Crystal record: BaCdPbO4 (I4mm)

BaCdPbO4 was modelled from Ba2PbO4 (I4/mmm) by replacing 50% of the Ba by Cd in an ordered pattern.

Method
The geometry is from PBE (GPAW, 800 eV cutoff) under symmetry constraints. Single-point runs followed with the hybrid HSE06@PBE (GPAW) and MS2 (VASP). Values from the machine-learned potential SevenNet-l3i5 follow a separate relaxation.

Computing times, on virtual CPUs of a shared server
Method | k-points | One run
PBE (GPAW) | 11×11×11 | 4.5 min on 8 CPUs
MS2 (VASP) | 11×11×11 | not given
HSE06@PBE (GPAW) | 6×6×6 | 24 min on 8 CPUs
SevenNet-l3i5 | n/a | under 1 s on 1 CPU
One run is the wall time to compute the 7-atom cell from scratch, at fixed geometry with those k-points, plus any analysis of its bands, orbitals and charges, which differs between methods.

A machine-learned potential finds that this structure, once disturbed, distorts and gains at least 133 meV per atom. Spin-orbit coupling is left out of the properties listed below, though the crystal holds Pb.

Structure
data_BaCdPbO4
_symmetry_space_group_name_H-M 'I4mm'
_symmetry_Int_Tables_number 107
_cell_length_a 4.322
_cell_length_b 4.322
_cell_length_c 12.598
_cell_angle_alpha 90
_cell_angle_beta 90
_cell_angle_gamma 90
loop_
_atom_site_label
_atom_site_fract_x
_atom_site_fract_y
_atom_site_fract_z
O1 0 0.5 0.4926
O2 0 0 0.8354
O3 0 0 0.1783
Cd1 0 0 0.3545
Ba1 0 0 0.6468
Pb1 0 0 0.9999

Pb has 6 O at 2.07 to 2.25 Å.

Properties
Band gap (eV): PBE gives 0.14, HSE06@PBE gives 1.22, MS2 gives 0.23
Formation energy (eV/atom): PBE gives −1.253, SevenNet-l3i5 gives −1.288
Volume per atom (Å³): PBE gives 16.81, SevenNet-l3i5 gives 17.08

Stability
At 0 K, SevenNet-l3i5 finds it unstable, with imaginary vibration at the zone centre (down to 115i cm⁻¹).